C28Cl14O6 (P21/c)

This crystal was built from C28H14O6 (P21/c) by replacing H by Cl.

How was it computed?
The geometry is from rVV10 (our DFT code, 420 eV cutoff) under symmetry constraints. Single-point runs followed with the hybrid HSE06+D3(BJ) (VASP).

Computing times, on virtual CPUs of a shared Intel Xeon server
Method | k-points | One run
rVV10 (our DFT code) | 3×3×1 | 80 s on 6 CPUs
MS-PBEl (VASP) | 3×3×1 | not given
r2SCAN+D3(BJ) (GPAW) | 3×3×1 | not given
HSE06+D3(BJ) (VASP) | 2×2×1 | not given
HSEsol (VASP) | 2×2×1 | not given
One run is the wall time to compute the 96-atom cell from scratch, at fixed geometry with those k-points, plus any analysis of its bands, orbitals and charges, which differs between methods.

An atom moved by 2.3 Å as the cell relaxed, so its bonds may not be those that it was built with. The cell's proportions changed by 33% as it relaxed. The formation energy's elemental references include diamond-cubic C.

Where are the atoms?
Monoclinic, P21/c (No. 14), with a = 7.202 Å, b = 9.332 Å, c = 23.100 Å, β = 101.6°
Cl 4e (0.641, 0.284, 0.1390), 4e (0.715, 0.069, 0.2388), 4e (0.318, 0.246, 0.2833), 4e (0.418, 0.120, 0.4064), 4e (0.371, 0.307, 0.0254), 4e (0.115, 0.654, 0.1203), 4e (0.144, 0.941, 0.1862)
C 4e (0.440, 0.401, 0.4511), 4e (0.400, 0.305, 0.4007), 4e (0.361, 0.358, 0.3433), 4e (0.645, 0.009, 0.1672), 4e (0.599, 0.104, 0.1206), 4e (0.540, 0.054, 0.0603), 4e (0.467, 0.144, 0.0112), 4e (0.908, 0.324, 0.0146), 4e (0.058, 0.807, 0.0179), 4e (0.088, 0.809, 0.0798), 4e (0.003, 0.566, 0.4849), 4e (0.052, 0.071, 0.0781), 4e (0.091, 0.943, 0.1101), 4e (0.078, 0.213, 0.1071)
O 4e (0.014, 0.828, 0.4253), 4e (0.185, 0.573, 0.0060), 4e (0.170, 0.239, 0.1556)

What does the calculation predict?
Property | Method and value
Band gap (eV) | rVV10 gives 0.66, HSE06+D3(BJ) gives 1.32
Formation energy (eV/atom) | rVV10 gives −0.270
Volume per atom (Å³) | rVV10 gives 15.84
Harmonic-mean electron mass (m_e) | rVV10 gives 5.756

In rVV10 the gap is indirect; the valence edge is mainly C p and Cl p; the conduction edge is mainly C p and O p. In VASP, rVV10 gives a harmonic-mean electron mass of 5.213 m_e.

What is known of its stability?
At 0 K, rVV10 finds a vibration that is very soft or unstable.